Relaxed structures: NbVRu4Zn2

A uniaxial stress strained NbVRu4Zn2 along [110]. Positive strain is tensile. The atoms and the rest of the lattice relaxed, so that the only stress is the imposed one.

NbVRu4Zn2 (P4/mmm), relaxed in r2SCAN (VASP):
{"group": "P4/mmm", "cell": {"a": 3.074, "c": 11.841}, "sites": [["Nb", "1a", 0, 0, 0], ["Ru", "2h", 0.5, 0.5, 0.1303], ["Ru", "2h", 0.5, 0.5, 0.3797], ["V", "1b", 0, 0, 0.5], ["Zn", "2g", 0, 0, 0.2559]]}

NbVRu4Zn2 (P4/mmm), relaxed in PBEsol (GPAW):
{"group": "P4/mmm", "cell": {"a": 3.058, "c": 11.742}, "sites": [["Nb", "1a", 0, 0, 0], ["Ru", "2h", 0.5, 0.5, 0.1306], ["Ru", "2h", 0.5, 0.5, 0.3792], ["V", "1b", 0, 0, 0.5], ["Zn", "2g", 0, 0, 0.2556]]}

NbVRu4Zn2 (P4/mmm), relaxed in optPBE-vdW (VASP):
{"group": "P4/mmm", "cell": {"a": 3.1, "c": 11.968}, "sites": [["Nb", "1a", 0, 0, 0], ["Ru", "2h", 0.5, 0.5, 0.1294], ["Ru", "2h", 0.5, 0.5, 0.3806], ["V", "1b", 0, 0, 0.5], ["Zn", "2g", 0, 0, 0.2558]]}

NbVRu4Zn2 (P4/mmm), -1% uniaxial strain along [110], relaxed in r2SCAN (VASP):
{"group": "Cmmm", "cell": {"a": 4.304, "b": 4.354, "c": 11.897}, "sites": [["Nb", "2a", 0, 0, 0], ["Ru", "4l", 0, 0.5, 0.1301], ["Ru", "4l", 0, 0.5, 0.38], ["V", "2d", 0, 0, 0.5], ["Zn", "4k", 0, 0, 0.2558]]}

NbVRu4Zn2 (P4/mmm), -1% uniaxial strain along [110], relaxed in PBEsol (GPAW):
{"group": "Cmmm", "cell": {"a": 4.281, "b": 4.329, "c": 11.803}, "sites": [["Nb", "2a", 0, 0, 0], ["Ru", "4l", 0, 0.5, 0.1304], ["Ru", "4l", 0, 0.5, 0.3795], ["V", "2d", 0, 0, 0.5], ["Zn", "4k", 0, 0, 0.2556]]}

NbVRu4Zn2 (P4/mmm), -1% uniaxial strain along [110], relaxed in optPBE-vdW (VASP):
{"group": "Cmmm", "cell": {"a": 4.34, "b": 4.39, "c": 12.03}, "sites": [["Nb", "2a", 0, 0, 0], ["Ru", "4l", 0, 0.5, 0.1292], ["Ru", "4l", 0, 0.5, 0.3809], ["V", "2d", 0, 0, 0.5], ["Zn", "4k", 0, 0, 0.2557]]}

NbVRu4Zn2 (P4/mmm), -0.5% uniaxial strain along [110], relaxed in r2SCAN (VASP):
{"group": "Cmmm", "cell": {"a": 4.325, "b": 4.35, "c": 11.868}, "sites": [["Nb", "2a", 0, 0, 0], ["Ru", "4l", 0, 0.5, 0.1302], ["Ru", "4l", 0, 0.5, 0.3798], ["V", "2d", 0, 0, 0.5], ["Zn", "4k", 0, 0, 0.2559]]}

NbVRu4Zn2 (P4/mmm), -0.5% uniaxial strain along [110], relaxed in PBEsol (GPAW):
{"group": "Cmmm", "cell": {"a": 4.303, "b": 4.327, "c": 11.771}, "sites": [["Nb", "2a", 0, 0, 0], ["Ru", "4l", 0, 0.5, 0.1305], ["Ru", "4l", 0, 0.5, 0.3794], ["V", "2d", 0, 0, 0.5], ["Zn", "4k", 0, 0, 0.2556]]}

NbVRu4Zn2 (P4/mmm), -0.5% uniaxial strain along [110], relaxed in optPBE-vdW (VASP):
{"group": "Cmmm", "cell": {"a": 4.362, "b": 4.387, "c": 11.998}, "sites": [["Nb", "2a", 0, 0, 0], ["Ru", "4l", 0, 0.5, 0.1293], ["Ru", "4l", 0, 0.5, 0.3807], ["V", "2d", 0, 0, 0.5], ["Zn", "4k", 0, 0, 0.2557]]}

NbVRu4Zn2 (P4/mmm), +0.5% uniaxial strain along [110], relaxed in r2SCAN (VASP):
{"group": "Cmmm", "cell": {"a": 4.344, "b": 4.369, "c": 11.815}, "sites": [["Nb", "2a", 0, 0, 0], ["Ru", "4l", 0, 0.5, 0.1304], ["Ru", "4l", 0, 0.5, 0.3796], ["V", "2d", 0, 0, 0.5], ["Zn", "4k", 0, 0, 0.2559]]}

NbVRu4Zn2 (P4/mmm), +0.5% uniaxial strain along [110], relaxed in PBEsol (GPAW):
{"group": "Cmmm", "cell": {"a": 4.322, "b": 4.346, "c": 11.714}, "sites": [["Nb", "2a", 0, 0, 0], ["Ru", "4l", 0, 0.5, 0.1306], ["Ru", "4l", 0, 0.5, 0.3791], ["V", "2d", 0, 0, 0.5], ["Zn", "4k", 0, 0, 0.2556]]}

NbVRu4Zn2 (P4/mmm), +0.5% uniaxial strain along [110], relaxed in optPBE-vdW (VASP):
{"group": "Cmmm", "cell": {"a": 4.381, "b": 4.406, "c": 11.939}, "sites": [["Nb", "2a", 0, 0, 0], ["Ru", "4l", 0, 0.5, 0.1295], ["Ru", "4l", 0, 0.5, 0.3804], ["V", "2d", 0, 0, 0.5], ["Zn", "4k", 0, 0, 0.2557]]}

NbVRu4Zn2 (P4/mmm), +1% uniaxial strain along [110], relaxed in r2SCAN (VASP):
{"group": "Cmmm", "cell": {"a": 4.34, "b": 4.391, "c": 11.791}, "sites": [["Nb", "2a", 0, 0, 0], ["Ru", "4l", 0, 0.5, 0.1304], ["Ru", "4l", 0, 0.5, 0.3794], ["V", "2d", 0, 0, 0.5], ["Zn", "4k", 0, 0, 0.2559]]}

NbVRu4Zn2 (P4/mmm), +1% uniaxial strain along [110], relaxed in PBEsol (GPAW):
{"group": "Cmmm", "cell": {"a": 4.319, "b": 4.368, "c": 11.687}, "sites": [["Nb", "2a", 0, 0, 0], ["Ru", "4l", 0, 0.5, 0.1307], ["Ru", "4l", 0, 0.5, 0.3789], ["V", "2d", 0, 0, 0.5], ["Zn", "4k", 0, 0, 0.2556]]}

NbVRu4Zn2 (P4/mmm), +1% uniaxial strain along [110], relaxed in optPBE-vdW (VASP):
{"group": "Cmmm", "cell": {"a": 4.378, "b": 4.428, "c": 11.912}, "sites": [["Nb", "2a", 0, 0, 0], ["Ru", "4l", 0, 0.5, 0.1295], ["Ru", "4l", 0, 0.5, 0.3803], ["V", "2d", 0, 0, 0.5], ["Zn", "4k", 0, 0, 0.2558]]}

NbVRu4Zn2 (P4/mmm), +1% uniaxial strain along [110], other dimensions held, relaxed in r2SCAN (VASP):
{"group": "Cmmm", "cell": {"a": 4.347, "b": 4.391, "c": 11.841}, "sites": [["Nb", "2a", 0, 0, 0], ["Ru", "4l", 0, 0.5, 0.1302], ["Ru", "4l", 0, 0.5, 0.3797], ["V", "2d", 0, 0, 0.5], ["Zn", "4k", 0, 0, 0.2559]]}

NbVRu4Zn2 (P4/mmm), +1% uniaxial strain along [110], other dimensions held, relaxed in PBEsol (GPAW):
{"group": "Cmmm", "cell": {"a": 4.325, "b": 4.368, "c": 11.742}, "sites": [["Nb", "2a", 0, 0, 0], ["Ru", "4l", 0, 0.5, 0.1305], ["Ru", "4l", 0, 0.5, 0.3792], ["V", "2d", 0, 0, 0.5], ["Zn", "4k", 0, 0, 0.2556]]}

NbVRu4Zn2 (P4/mmm), +1% uniaxial strain along [110], other dimensions held, relaxed in optPBE-vdW (VASP):
{"group": "Cmmm", "cell": {"a": 4.384, "b": 4.428, "c": 11.968}, "sites": [["Nb", "2a", 0, 0, 0], ["Ru", "4l", 0, 0.5, 0.1292], ["Ru", "4l", 0, 0.5, 0.3806], ["V", "2d", 0, 0, 0.5], ["Zn", "4k", 0, 0, 0.2557]]}
